Cd2Si2PAs3 (P1)

This crystal was derived from Cd2Si2PAs3 (C2) by rearranging the Si and Cd atoms into a pattern of space group P1.

Method
The geometry is from r2SCAN (VASP, 450 eV cutoff). Single-point runs followed with the hybrid HSE06 (VASP). Values from PBEsol (VASP) follow a separate relaxation.

Computing times, on virtual CPUs of a shared Intel Xeon server
Method | k-points | One run
r2SCAN (VASP) | 5×5×4 | not given
r2SCAN (GPAW) | 5×5×4 | 9.9 min on 8 CPUs
PBEsol (VASP) | 5×5×4 | not given
HSE06 (VASP) | 6×6×4 | not given
One run is the wall time to compute the 16-atom cell from scratch, at fixed geometry with those k-points, plus any analysis of its bands, orbitals and charges, which differs between methods. HSE06 (VASP) takes its exact exchange from every second k-point along each axis.

The formation energy's elemental references include orthorhombic P. The density of states is a broadened average over interpolated bands, and can be 20% or more from the value at the Fermi level itself.

Structure
The crystal is triclinic (P1). Its primitive cell in POSCAR format:
Cd2Si2PAs3
1.0
6.4354 -2.8465 0.1921
3.7362 2.8782 5.2383
-2.7308 -5.729 5.0342
Cd Si P As
4 4 2 6
Direct
0.7292 0.5018 0.8698
0.2371 0.0136 0.3718
0.749 0.0166 0.6131
0.2546 0.9868 0.8862
0.2583 0.4967 0.1127
0.758 0.4944 0.3605
0.2403 0.4796 0.6252
0.7499 0.0335 0.1312
0.3389 0.6081 0.8637
0.8597 0.156 0.3536
0.8708 0.1145 0.8933
0.3839 0.6149 0.3673
0.394 0.1405 0.1272
0.878 0.6152 0.6008
0.8757 0.6495 0.1323
0.3619 0.139 0.6304

Properties
Method | Band gap (eV) | Formation energy (eV/atom) | Volume per atom (Å³) | Density of states within 0.4 eV of E_F (states/eV per atom)
r2SCAN | 0.02 | −0.110 | 23.63 | n/a
HSE06 | 0.19 | n/a | n/a | n/a
PBEsol | 0.00 | −0.023 | 23.35 | 0.17

Stability
At 0 K, the machine-learned potential PET-OMat-S finds no imaginary vibration at the zone centre. In r2SCAN another ordering, of space group P1, lies 110 meV/atom lower.